Relaxed structures: Pt3Fe

Films of Pt3Fe with (111) faces were cut to different thicknesses. Each has the bulk's composition, and bare surfaces. The in-plane lattice was held at the bulk's, and all atoms relaxed.

The (111) surface of Pt3Fe (Pm-3m), 4.5 Å film, spin-polarized, not the ground state, relaxed in PBEsol (VASP):
8
Lattice="5.4521 0 0 -2.7261 4.7217 0 0 0 15.2258" pbc="T T F"
Pt 0 1.603 6.494
Pt -1.338 3.92 6.494
Pt 1.338 3.92 6.494
Fe 2.726 1.574 6.629
Fe 0 3.148 8.597
Pt 1.388 0.801 8.732
Pt 4.064 0.801 8.732
Pt 2.726 3.119 8.732

The (111) surface of Pt3Fe (Pm-3m), 6.7 Å film, spin-polarized, not the ground state, relaxed in PBEsol (VASP):
12
Lattice="5.4521 0 0 -2.7261 4.7217 0 0 0 17.4517" pbc="T T F"
Pt 0 1.605 6.519
Fe 2.726 1.574 6.55
Pt -1.336 3.919 6.519
Pt 1.336 3.919 6.519
Pt 1.363 0.787 8.726
Pt 4.089 0.787 8.726
Fe 0 3.148 8.726
Pt 2.726 3.148 8.726
Fe 0 0 10.902
Pt -1.336 2.376 10.932
Pt 1.336 2.376 10.932
Pt 0 4.69 10.932

The (111) surface of Pt3Fe (Pm-3m), 8.9 Å film, spin-polarized, not the ground state, relaxed in PBEsol (VASP):
16
Lattice="5.4521 0 0 -2.7261 4.7217 0 0 0 19.6775" pbc="T T F"
Pt 0 1.596 6.511
Pt -1.344 3.924 6.511
Pt 1.344 3.924 6.511
Fe 2.726 1.574 6.58
Fe 0 3.148 8.629
Pt 1.359 0.785 8.744
Pt 4.093 0.785 8.744
Pt 2.726 3.152 8.744
Pt -1.359 2.363 10.934
Pt 1.359 2.363 10.934
Pt 0 4.717 10.934
Fe 0 0 11.048
Fe 2.726 1.574 13.097
Pt 0 1.552 13.167
Pt -1.382 3.946 13.167
Pt 1.382 3.946 13.167
